Relaxed structures: NbRh2Pd

In NbRh2Pd, one Pd atom in 8 was replaced by Zn or Au. All runs used one cell of 32 atoms, in which the atoms and the lattice relaxed.

NbRh2Pd (P4/mmm), relaxed in PBEsol (VASP):
{"group": "P4/mmm", "cell": {"a": 3.91, "c": 3.776}, "sites": [["Nb", "1a", 0, 0, 0], ["Pd", "1c", 0.5, 0.5, 0], ["Rh", "2e", 0, 0.5, 0.5]]}

NbRh2Pd (P4/mmm), relaxed in optPBE-vdW (VASP):
{"group": "P4/mmm", "cell": {"a": 3.972, "c": 3.833}, "sites": [["Nb", "1a", 0, 0, 0], ["Pd", "1c", 0.5, 0.5, 0], ["Rh", "2e", 0, 0.5, 0.5]]}

Zn substituting for Pd in NbRh2Pd (P4/mmm), 1 in 8, relaxed in r2SCAN (VASP):
{"group": "I4/mmm", "cell": {"a": 7.905, "c": 15.067}, "sites": [["Nb", "8f", 0.25, 0.25, 0.25], ["Nb", "8h", 0.247, 0.247, 0], ["Pd", "2a", 0, 0, 0], ["Pd", "4c", 0, 0.5, 0], ["Pd", "4d", 0, 0.5, 0.25], ["Pd", "4e", 0, 0, 0.2513], ["Rh", "16n", 0, 0.2491, 0.3773], ["Rh", "16n", 0, 0.2502, 0.1256], ["Zn", "2b", 0, 0, 0.5]]}

Zn substituting for Pd in NbRh2Pd (P4/mmm), 1 in 8, relaxed in PBEsol (VASP):
{"group": "I4/mmm", "cell": {"a": 7.842, "c": 15.002}, "sites": [["Nb", "8f", 0.25, 0.25, 0.25], ["Nb", "8h", 0.2471, 0.2471, 0], ["Pd", "2a", 0, 0, 0], ["Pd", "4c", 0, 0.5, 0], ["Pd", "4d", 0, 0.5, 0.25], ["Pd", "4e", 0, 0, 0.2512], ["Rh", "16n", 0, 0.2493, 0.377], ["Rh", "16n", 0, 0.2502, 0.1255], ["Zn", "2b", 0, 0, 0.5]]}

Zn substituting for Pd in NbRh2Pd (P4/mmm), 1 in 8, relaxed in optPBE-vdW (VASP):
{"group": "I4/mmm", "cell": {"a": 7.969, "c": 15.217}, "sites": [["Nb", "8f", 0.25, 0.25, 0.25], ["Nb", "8h", 0.2468, 0.2468, 0.5], ["Pd", "2b", 0, 0, 0.5], ["Pd", "4c", 0, 0.5, 0], ["Pd", "4d", 0, 0.5, 0.25], ["Pd", "4e", 0, 0, 0.2487], ["Rh", "16n", 0, 0.2492, 0.1227], ["Rh", "16n", 0, 0.2502, 0.3744], ["Zn", "2a", 0, 0, 0]]}

Au substituting for Pd in NbRh2Pd (P4/mmm), 1 in 8, relaxed in r2SCAN (VASP):
{"group": "I4/mmm", "cell": {"a": 7.906, "c": 15.166}, "sites": [["Au", "2a", 0, 0, 0], ["Nb", "8f", 0.25, 0.25, 0.25], ["Nb", "8h", 0.2465, 0.2465, 0.5], ["Pd", "2b", 0, 0, 0.5], ["Pd", "4c", 0, 0.5, 0], ["Pd", "4d", 0, 0.5, 0.25], ["Pd", "4e", 0, 0, 0.2499], ["Rh", "16n", 0, 0.25, 0.3749], ["Rh", "16n", 0, 0.2513, 0.1256]]}

Au substituting for Pd in NbRh2Pd (P4/mmm), 1 in 8, relaxed in PBEsol (VASP):
{"group": "I4/mmm", "cell": {"a": 7.844, "c": 15.091}, "sites": [["Au", "2a", 0, 0, 0], ["Nb", "8f", 0.25, 0.25, 0.25], ["Nb", "8h", 0.2466, 0.2466, 0.5], ["Pd", "2b", 0, 0, 0.5], ["Pd", "4c", 0, 0.5, 0], ["Pd", "4d", 0, 0.5, 0.25], ["Pd", "4e", 0, 0, 0.2499], ["Rh", "16n", 0, 0.25, 0.3749], ["Rh", "16n", 0, 0.2513, 0.1255]]}

Au substituting for Pd in NbRh2Pd (P4/mmm), 1 in 8, relaxed in optPBE-vdW (VASP):
{"group": "I4/mmm", "cell": {"a": 7.969, "c": 15.316}, "sites": [["Au", "2a", 0, 0, 0], ["Nb", "8f", 0.25, 0.25, 0.25], ["Nb", "8h", 0.2465, 0.2465, 0.5], ["Pd", "2b", 0, 0, 0.5], ["Pd", "4c", 0, 0.5, 0], ["Pd", "4d", 0, 0.5, 0.25], ["Pd", "4e", 0, 0, 0.2499], ["Rh", "16n", 0, 0.25, 0.3749], ["Rh", "16n", 0, 0.2514, 0.1256]]}
